Relaxed structures: InGaS2

The amount of Si in strained InGaS2 was varied, by putting it in place of one Ga atom in cells of 32 and 16 atoms. In each cell the atoms and the lattice normal to the strained plane relaxed.

InGaS2 (P63mc), under +1.5% of biaxial strain in the (0001) plane, relaxed in PBE+D3(BJ) (VASP):
{"group": "P6_3mc", "cell": {"a": 3.777, "c": 15.733}, "sites": [["Ga", "2b", "1/3", "2/3", 0.1626], ["In", "2b", "1/3", "2/3", 0.3297], ["S", "2b", "1/3", "2/3", 0.5989], ["S", "2b", "1/3", "2/3", 0.9088]]}

Si substituting for Ga in InGaS2 (P63mc), under +1.5% of biaxial strain in the (0001) plane, 12.5% Si, spin-polarized, relaxed in PBE+D3(BJ) (VASP):
{"group": "P3m1", "cell": {"a": 7.554, "c": 15.654}, "sites": [["Ga", "1b", "1/3", "2/3", 0.1629], ["Ga", "3d", 0.0116, 0.5058, 0.662], ["Ga", "3d", 0.3333, 0.1667, 0.1624], ["In", "1a", 0, 0, 0.8253], ["In", "1b", "1/3", "2/3", 0.3313], ["In", "3d", 0.0074, 0.5037, 0.8298], ["In", "3d", 0.3333, 0.1666, 0.3302], ["S", "1a", 0, 0, 0.0985], ["S", "1a", 0, 0, 0.4098], ["S", "1b", "1/3", "2/3", 0.5929], ["S", "1b", "1/3", "2/3", 0.9147], ["S", "3d", 0.0001, 0.5001, 0.0987], ["S", "3d", 0.3122, 0.1561, 0.6026], ["S", "3d", 0.3312, 0.1656, 0.9058], ["S", "3d", 0.5006, 0.0011, 0.4106], ["Si", "1a", 0, 0, 0.6583]]}

Si substituting for Ga in InGaS2 (P63mc), under +1.5% of biaxial strain in the (0001) plane, 25% Si, relaxed in PBE+D3(BJ) (VASP):
16
Lattice="-1.8885 -3.2709 0 3.7769 0 0 0 0 31.1301" pbc="T T T"
S 0 -2.181 1.619
Ga 1.888 -1.09 2.616
In 1.888 -1.09 5.245
S 0 -2.181 6.499
S 1.888 -1.09 9.433
Si 0 -2.181 10.18
In 0 -2.181 12.777
S 1.888 -1.09 14.018
S 0 -2.181 17.019
Ga 1.888 -1.09 18.022
In 1.888 -1.09 20.651
S 0 -2.181 21.897
S 1.888 -1.09 24.889
Ga 0 -2.181 25.889
In 0 -2.181 28.519
S 1.888 -1.09 29.766
